LiGaS2 (R-3m)

LiGaS2 was modelled from LiScS2 (R-3m) by replacing Sc by Ga.

PBEsol: plane-wave DFT (VASP), gave the structure
PET-OMat-S: machine-learned potential, relaxed for itself
SCAN: meta-GGA DFT (GPAW), relaxed for itself
RPBE: plane-wave DFT (Quantum ESPRESSO), at the PBEsol geometry

Computing times, on virtual CPUs of a shared server
Method | k-points | One run
PBEsol (VASP) | 12×12×12 | not given
RPBE (Quantum ESPRESSO) | 12×12×12 | 2.2 min on 2 CPUs
SCAN (GPAW) | 12×12×12 | not given
PET-OMat-S | n/a | under 1 s on 1 CPU
One run is the wall time to compute the 4-atom cell from scratch, at fixed geometry with those k-points, plus any analysis of its bands, orbitals and charges, which differs between methods.

The formation energy's elemental references include the S8 molecule. In SCAN, the valence edge lies off the points of symmetry and was only roughly located, which at times puts the hole mass 10% or more off.

The crystal is trigonal, R-3m (No. 166, hexagonal axes), with a = 3.516 Å, c = 18.074 Å. Its sites are Li 3a (0, 0, 0); S 6c (0, 0, 0.2430); Ga 3b (0, 0, 1/2). Li has 6 S at 2.61 Å; Ga has 6 S at 2.45 Å.

Property | Method and value
Band gap (eV) | PBEsol gives 1.17, SCAN gives 1.60, RPBE gives 1.36
Formation energy (eV/atom) | PBEsol gives −0.926, PET-OMat-S gives −0.865, SCAN gives −1.044
Volume per atom (Å³) | PBEsol gives 16.12, PET-OMat-S gives 16.79, SCAN gives 16.45
Bulk modulus (GPa) | PBEsol gives 62, PET-OMat-S gives 59
Harmonic-mean electron mass (m_e) | SCAN gives 0.449
Harmonic-mean hole mass (m_e) | SCAN gives 0.58
Shear modulus (GPa) | PBEsol gives 43, PET-OMat-S gives 46
Debye temperature from elasticity (K) | PBEsol gives 447, PET-OMat-S gives 465
Highest TO phonon at Γ (cm⁻¹) | PBEsol gives 347, PET-OMat-S gives 339

In PBEsol the gap is indirect; the valence edge is mainly S p; the conduction edge is mainly Ga s and S p.

A sample of this composition has been made, with a cell that fits Pna21 (quoted by Vu et al., 2020).

At 0 K, PBEsol finds no imaginary vibration at the zone centre.